Crystal record: VIr2NiSi4 (P4/mmm)

This crystal was derived from TiIr2NiSi4 (Pm; itself made from TiSi by substitution) by replacing Ti by V.

How was it computed?
PBE: plane-wave DFT (VASP), gave the structure
PET-OMat-S: machine-learned potential, relaxed for itself

Computing times, on virtual CPUs of a shared server
Method | k-points | Work | Runs | Total CPU time
PBE (VASP) | 8×11×6 | 5 cells of 8 atoms, relaxed | 30 | 2.3 h
PET-OMat-S | n/a | 5 cells of 8 atoms, relaxed, some with phonons and elastic constants | 228 | 1.4 min
This crystal was computed as one of a series. A total includes any relaxation, mostly from another method's geometry, and further runs for band edges, spin states, other properties or references, whose cells and meshes can differ.

The cell's proportions changed by 33% as it relaxed. The properties listed below are for a state with no moment on Ni. The density of states is a broadened average over interpolated bands, and can be 20% or more from the value at the Fermi level itself.

Where are the atoms?
data_VIr2NiSi4
_symmetry_space_group_name_H-M 'P4/mmm'
_symmetry_Int_Tables_number 123
_cell_length_a 4.111
_cell_length_b 4.111
_cell_length_c 6.027
_cell_angle_alpha 90
_cell_angle_beta 90
_cell_angle_gamma 90
loop_
_atom_site_label
_atom_site_fract_x
_atom_site_fract_y
_atom_site_fract_z
Si1 0 0.5 0.2347
V1 0 0 0
Ni1 0.5 0.5 0
Ir1 0.5 0.5 0.5
Ir2 0 0 0.5

What does the calculation predict?
Method | Formation energy (eV/atom) | Volume per atom (Å³) | Bulk modulus (GPa) | Density of states at E_F (states/eV per atom)
PBE | −0.340 | 12.73 | n/a | 0.41
PET-OMat-S | −0.350 | 12.70 | 207 | n/a

It has no band gap in PBE.

What is known of its stability?
At 0 K, PET-OMat-S finds it unstable, with imaginary vibration in a supercell of 64 atoms (down to 66i cm⁻¹).